Relaxed structures: KS

In KS, a fraction x of the S atoms was replaced by Se. Every composition used one cell of 8 atoms with 4 of these sites, and the atoms and the lattice relaxed.

KS (P63/mmc), relaxed in r2SCAN (our DFT code):
{"group": "P6_3/mmc", "cell": {"a": 5.067, "c": 10.824}, "sites": [["K", "2a", 0, 0, 0], ["K", "2c", "1/3", "2/3", 0.25], ["S", "4f", "1/3", "2/3", 0.6509]]}

KS (P63/mmc), relaxed in AM05 (VASP):
{"group": "P6_3/mmc", "cell": {"a": 5.068, "c": 11.016}, "sites": [["K", "2a", 0, 0, 0], ["K", "2c", "1/3", "2/3", 0.25], ["S", "4f", "1/3", "2/3", 0.6532]]}

KS (P63/mmc), relaxed in r2SCAN+D3(BJ) (our DFT code):
{"group": "P6_3/mmc", "cell": {"a": 5.034, "c": 10.58}, "sites": [["K", "2a", 0, 0, 0], ["K", "2c", "1/3", "2/3", 0.25], ["S", "4f", "1/3", "2/3", 0.6488]]}

K4SeS3 (P3m1), relaxed in PBEsol (our DFT code):
{"group": "P3m1", "cell": {"a": 5.066, "c": 10.827}, "sites": [["K", "1a", 0, 0, 0.0014], ["K", "1a", 0, 0, 0.4923], ["K", "1b", "1/3", "2/3", 0.245], ["K", "1c", "2/3", "1/3", 0.7622], ["S", "1b", "1/3", "2/3", 0.8583], ["S", "1c", "2/3", "1/3", 0.148], ["S", "1c", "2/3", "1/3", 0.3458], ["Se", "1b", "1/3", "2/3", 0.647]]}

K4SeS3 (P3m1), relaxed in AM05 (VASP):
{"group": "P3m1", "cell": {"a": 5.119, "c": 11.146}, "sites": [["K", "1a", 0, 0, 0.0017], ["K", "1a", 0, 0, 0.4932], ["K", "1b", "1/3", "2/3", 0.2459], ["K", "1c", "2/3", "1/3", 0.7608], ["S", "1b", "1/3", "2/3", 0.8545], ["S", "1c", "2/3", "1/3", 0.1515], ["S", "1c", "2/3", "1/3", 0.3428], ["Se", "1b", "1/3", "2/3", 0.6497]]}

K4SeS3 (P3m1), relaxed in r2SCAN+D3(BJ) (our DFT code):
{"group": "P3m1", "cell": {"a": 5.08, "c": 10.718}, "sites": [["K", "1a", 0, 0, 0.0015], ["K", "1a", 0, 0, 0.4916], ["K", "1b", "1/3", "2/3", 0.2439], ["K", "1c", "2/3", "1/3", 0.7641], ["S", "1b", "1/3", "2/3", 0.8601], ["S", "1c", "2/3", "1/3", 0.1462], ["S", "1c", "2/3", "1/3", 0.346], ["Se", "1b", "1/3", "2/3", 0.6466]]}

K2SeS (P63mc), relaxed in PBEsol (our DFT code):
{"group": "P6_3mc", "cell": {"a": 5.112, "c": 10.961}, "sites": [["K", "2a", 0, 0, 0.4939], ["K", "2b", "1/3", "2/3", 0.2571], ["S", "2b", "1/3", "2/3", 0.8538], ["Se", "2b", "1/3", "2/3", 0.6451]]}

K2SeS (P63mc), relaxed in AM05 (VASP):
{"group": "P6_3mc", "cell": {"a": 5.169, "c": 11.287}, "sites": [["K", "2a", 0, 0, 0.495], ["K", "2b", "1/3", "2/3", 0.2565], ["S", "2b", "1/3", "2/3", 0.8504], ["Se", "2b", "1/3", "2/3", 0.6481]]}

K2SeS (P63mc), relaxed in optPBE-vdW (VASP):
{"group": "P6_3mc", "cell": {"a": 5.188, "c": 11.132}, "sites": [["K", "2a", 0, 0, 0.4935], ["K", "2b", "1/3", "2/3", 0.2574], ["S", "2b", "1/3", "2/3", 0.8545], ["Se", "2b", "1/3", "2/3", 0.6446]]}

K2SeS (P63mc), relaxed in r2SCAN+D3(BJ) (our DFT code):
{"group": "P6_3mc", "cell": {"a": 5.124, "c": 10.884}, "sites": [["K", "2a", 0, 0, 0.4932], ["K", "2b", "1/3", "2/3", 0.2578], ["S", "2b", "1/3", "2/3", 0.8546], ["Se", "2b", "1/3", "2/3", 0.6444]]}

K4Se3S (P3m1), relaxed in r2SCAN (our DFT code):
{"group": "P3m1", "cell": {"a": 5.211, "c": 11.249}, "sites": [["K", "1a", 0, 0, 0.7544], ["K", "1b", "1/3", "2/3", 0.0077], ["K", "1b", "1/3", "2/3", 0.4983], ["K", "1c", "2/3", "1/3", 0.2383], ["S", "1a", 0, 0, 0.1458], ["Se", "1a", 0, 0, 0.3495], ["Se", "1c", "2/3", "1/3", 0.645], ["Se", "1c", "2/3", "1/3", 0.8609]]}

K4Se3S (P3m1), relaxed in AM05 (VASP):
{"group": "P3m1", "cell": {"a": 5.223, "c": 11.39}, "sites": [["K", "1a", 0, 0, 0.7532], ["K", "1b", "1/3", "2/3", 0.0065], ["K", "1b", "1/3", "2/3", 0.4983], ["K", "1c", "2/3", "1/3", 0.2406], ["S", "1a", 0, 0, 0.1484], ["Se", "1a", 0, 0, 0.3488], ["Se", "1c", "2/3", "1/3", 0.6457], ["Se", "1c", "2/3", "1/3", 0.8584]]}

K4Se3S (P3m1), relaxed in r2SCAN+D3(BJ) (our DFT code):
{"group": "P3m1", "cell": {"a": 5.173, "c": 11.01}, "sites": [["K", "1a", 0, 0, 0.7549], ["K", "1b", "1/3", "2/3", 0.0084], ["K", "1b", "1/3", "2/3", 0.4983], ["K", "1c", "2/3", "1/3", 0.2374], ["S", "1a", 0, 0, 0.1435], ["Se", "1a", 0, 0, 0.3512], ["Se", "1c", "2/3", "1/3", 0.643], ["Se", "1c", "2/3", "1/3", 0.8632]]}

KSe (P63/mmc), relaxed in r2SCAN (our DFT code):
{"group": "P6_3/mmc", "cell": {"a": 5.259, "c": 11.388}, "sites": [["K", "2a", 0, 0, 0], ["K", "2c", "1/3", "2/3", 0.25], ["Se", "4f", "1/3", "2/3", 0.6434]]}

KSe (P63/mmc), relaxed in AM05 (VASP):
{"group": "P6_3/mmc", "cell": {"a": 5.274, "c": 11.5}, "sites": [["K", "2a", 0, 0, 0], ["K", "2c", "1/3", "2/3", 0.25], ["Se", "4f", "1/3", "2/3", 0.6447]]}

KSe (P63/mmc), relaxed in r2SCAN+D3(BJ) (our DFT code):
{"group": "P6_3/mmc", "cell": {"a": 5.219, "c": 11.152}, "sites": [["K", "2a", 0, 0, 0], ["K", "2c", "1/3", "2/3", 0.25], ["Se", "4f", "1/3", "2/3", 0.6413]]}
